Relaxed structures: TaNb4N5

In TaNb4N5 at 12 GPa, every N atom was replaced by C or P. Each began in the structure of TaNb4N5, and the atoms and the lattice relaxed at 12 GPa within its symmetry.

TaNb4C5 (R-3m), at 12 GPa, relaxed in PBE (VASP):
{"group": "R-3m", "cell": {"a": 3.131, "c": 38.342}, "sites": [["C", "3a", 0, 0, 0], ["C", "6c", 0, 0, 0.1997], ["C", "6c", 0, 0, 0.4], ["Nb", "6c", 0, 0, 0.0999], ["Nb", "6c", 0, 0, 0.2999], ["Ta", "3b", 0, 0, 0.5]]}

TaNb4P5 (R-3m), at 12 GPa, relaxed in PBE (VASP):
{"group": "R-3m", "cell": {"a": 3.5, "c": 43.3}, "sites": [["Nb", "6c", 0, 0, 0.0998], ["Nb", "6c", 0, 0, 0.3], ["P", "3a", 0, 0, 0], ["P", "6c", 0, 0, 0.1998], ["P", "6c", 0, 0, 0.4], ["Ta", "3b", 0, 0, 0.5]]}
